Relaxed structures: CaPd4Bi2

In CaPd4Bi2, one Ca atom in 4 was replaced by Sr or Hf. All runs used one cell of 28 atoms, in which the atoms and the lattice relaxed.

Sr substituting for Ca in CaPd4Bi2 (P42/mnm), 1 in 4, relaxed in r2SCAN:
{"group": "Immm", "cell": {"a": 8.743, "b": 11.538, "c": 11.604}, "sites": [["Bi", "4g", 0, 0.2948, 0], ["Bi", "4h", 0, 0.2187, 0.5], ["Bi", "8m", 0.2483, 0.5, 0.2827], ["Ca", "2b", 0, 0.5, 0.5], ["Ca", "4f", 0.2399, 0, 0.5], ["Pd", "8l", 0, 0.1304, 0.275], ["Pd", "8l", 0, 0.3667, 0.2302], ["Pd", "16o", 0.2477, 0.2281, 0.1312], ["Sr", "2a", 0, 0, 0]]}

Sr substituting for Ca in CaPd4Bi2 (P42/mnm), 1 in 4, relaxed in PBEsol:
{"group": "Immm", "cell": {"a": 8.739, "b": 11.371, "c": 11.44}, "sites": [["Bi", "4g", 0, 0.2977, 0], ["Bi", "4h", 0, 0.2186, 0.5], ["Bi", "8m", 0.2488, 0.5, 0.2845], ["Ca", "2b", 0, 0.5, 0.5], ["Ca", "4f", 0.2373, 0, 0.5], ["Pd", "8l", 0, 0.1301, 0.2736], ["Pd", "8l", 0, 0.3676, 0.2327], ["Pd", "16o", 0.2471, 0.2303, 0.1308], ["Sr", "2a", 0, 0, 0]]}

Hf substituting for Ca in CaPd4Bi2 (P42/mnm), 1 in 4, relaxed in r2SCAN:
28
Lattice="0.1232 0.1232 9.3261 7.8881 0.0623 4.7699 0.0623 7.8881 4.7699" pbc="T T T"
Bi 2.587 2.608 4.797
Pd 5.066 0.968 4.944
Pd 0.947 5.087 4.944
Pd 2.983 0.97 6.959
Pd 0.949 3.004 6.959
Bi 6.443 2.054 7.246
Bi 2.033 6.464 7.246
Ca 3.885 3.905 7.517
Bi 5.905 5.925 9.131
Pd 4.739 1.406 9.32
Pd 1.385 4.76 9.32
Bi 1.945 1.966 9.453
Pd 6.828 3.313 9.703
Pd 3.292 6.849 9.703
Hf 7.696 7.717 10.489
Ca 4.1 4.121 11.136
Bi 6.315 1.546 11.77
Bi 1.525 6.336 11.77
Pd 3.38 1.305 11.912
Pd 1.284 3.401 11.912
Pd 7.186 5.255 11.944
Pd 5.234 7.207 11.944
Bi 5.236 5.257 13.914
Pd 7.139 3.034 13.953
Pd 3.013 7.16 13.953
Ca 7.628 7.649 14.111
Pd 7.01 5.028 16.005
Pd 5.007 7.031 16.005

Hf substituting for Ca in CaPd4Bi2 (P42/mnm), 1 in 4, relaxed in PBEsol:
28
Lattice="0.0509 0.0509 9.1051 7.8017 0.0486 4.5965 0.0486 7.8017 4.5965" pbc="T T T"
Pd 2.903 0.929 2.442
Pd 0.908 2.923 2.442
Pd 5.012 0.882 4.5
Pd 0.862 5.033 4.5
Bi 2.548 2.569 4.564
Pd 3.107 1.084 6.739
Pd 1.063 3.128 6.739
Bi 6.096 1.862 6.922
Bi 1.841 6.116 6.922
Ca 3.923 3.943 7.433
Bi 1.989 2.01 9.119
Bi 5.81 5.831 9.09
Pd 4.725 1.255 9.272
Pd 6.784 3.159 9.287
Pd 1.234 4.746 9.272
Pd 3.139 6.805 9.287
Hf 7.774 7.794 9.923
Ca 3.932 3.953 10.985
Bi 6.562 1.415 11.396
Bi 1.394 6.583 11.396
Pd 6.986 5.055 11.575
Pd 5.034 7.006 11.575
Ca 7.516 7.537 13.46
Pd 7.036 2.94 13.604
Bi 5.155 5.175 13.648
Pd 2.92 7.056 13.604
Pd 6.882 4.905 15.761
Pd 4.884 6.903 15.761
